Relaxed structures: In5Sn2Bi4

One point defect at a time was put into In5Sn2Bi4: Bi-on-In antisite (site 2 of 3); Sn vacancy; Bi-on-Sn antisite. The perfect cell has 33 atoms. Its lattice was held, and the atoms relaxed.

A neutral Bi-on-In antisite (site 2 of 3) in In5Sn2Bi4 (P2/m), 33-atom cell, relaxed in PBEsol:
33
Lattice="8.3445 0 -0.0211 0 10.0683 0 -0.5744 0 10.96" pbc="T T T"
In 0.004 3.326 0.022
In 0.004 6.743 0.022
Bi 2.784 5.034 0.913
Bi 2.825 1.668 1.064
Bi 2.825 8.4 1.064
In 5.803 0 1.821
In 5.784 3.358 1.877
In 5.784 6.71 1.877
Bi 0.445 0 3.054
In 0.474 3.315 3.084
In 0.474 6.753 3.084
Sn 3.415 3.412 3.949
Sn 3.415 6.656 3.949
Sn 3.555 0 3.954
Bi 6.638 5.034 4.722
Bi 6.373 1.715 4.873
Bi 6.373 8.354 4.873
Bi 1.425 1.707 6.075
Bi 1.425 8.362 6.075
Bi 1.084 5.034 6.344
Sn 4.36 3.396 6.955
Sn 4.36 6.672 6.955
Sn 4.245 0 7.074
In 7.316 0 7.684
In 7.296 3.238 7.899
In 7.296 6.83 7.899
In 1.9 0 9.075
In 2.001 3.322 9.079
In 2.001 6.747 9.079
Bi 4.937 1.684 9.914
Bi 4.937 8.384 9.914
Bi 5.026 5.034 9.97
In 7.738 0 10.832

A neutral Sn vacancy in In5Sn2Bi4 (P2/m), 33-atom cell, relaxed in PBEsol:
32
Lattice="8.3445 0 -0.0211 0 10.0683 0 -0.5744 0 10.96" pbc="T T T"
In 0.045 3.26 0.039
In 0.045 6.808 0.039
In 8.226 0 0.054
Bi 2.798 5.034 0.728
Bi 2.883 1.637 1.263
Bi 2.883 8.432 1.263
In 5.767 3.41 1.822
In 5.767 6.659 1.822
In 5.701 0 2.005
In 0.389 3.346 3.141
In 0.389 6.722 3.141
In 0.633 0 3.255
Sn 3.408 3.439 3.914
Sn 3.408 6.629 3.914
Bi 6.299 1.683 4.723
Bi 6.299 8.385 4.723
Bi 6.532 5.034 4.919
Bi 1.591 1.627 5.975
Bi 1.591 8.441 5.975
Bi 1.092 5.034 6.374
Sn 4.313 0 6.842
Sn 4.338 3.383 7.008
Sn 4.338 6.686 7.008
In 7.393 0 7.677
In 7.335 3.125 7.844
In 7.335 6.943 7.844
In 1.874 0 9.133
In 1.969 3.234 9.064
In 1.969 6.834 9.064
Bi 5.207 5.034 9.769
Bi 4.831 1.636 9.879
Bi 4.831 8.433 9.879

A neutral Bi-on-Sn antisite in In5Sn2Bi4 (P2/m), 33-atom cell, relaxed in PBEsol:
33
Lattice="8.3445 0 -0.0211 0 10.0683 0 -0.5744 0 10.96" pbc="T T T"
In 0.04 0 0.005
In 0.006 3.414 0.018
In 0.006 6.654 0.018
Bi 2.833 1.716 0.78
Bi 2.833 8.352 0.78
Bi 2.901 5.034 1.255
In 5.679 0 1.834
In 5.834 3.285 1.901
In 5.834 6.783 1.901
In 0.349 0 3.005
In 0.499 3.328 3.082
In 0.499 6.74 3.082
Bi 3.284 0 3.937
Sn 3.464 3.291 4.007
Sn 3.464 6.778 4.007
Bi 6.415 5.034 4.708
Bi 6.587 1.68 4.828
Bi 6.587 8.388 4.828
Bi 1.343 5.034 5.91
Bi 1.12 1.729 6.321
Bi 1.12 8.339 6.321
Sn 4.408 0 6.915
Sn 4.334 3.389 7.032
Sn 4.334 6.679 7.032
In 7.295 0 7.949
In 7.283 3.476 7.87
In 7.283 6.593 7.87
In 2.071 0 9.001
In 1.945 3.47 9.053
In 1.945 6.598 9.053
Bi 5.043 1.704 9.865
Bi 5.043 8.365 9.865
Bi 4.871 5.034 10.05
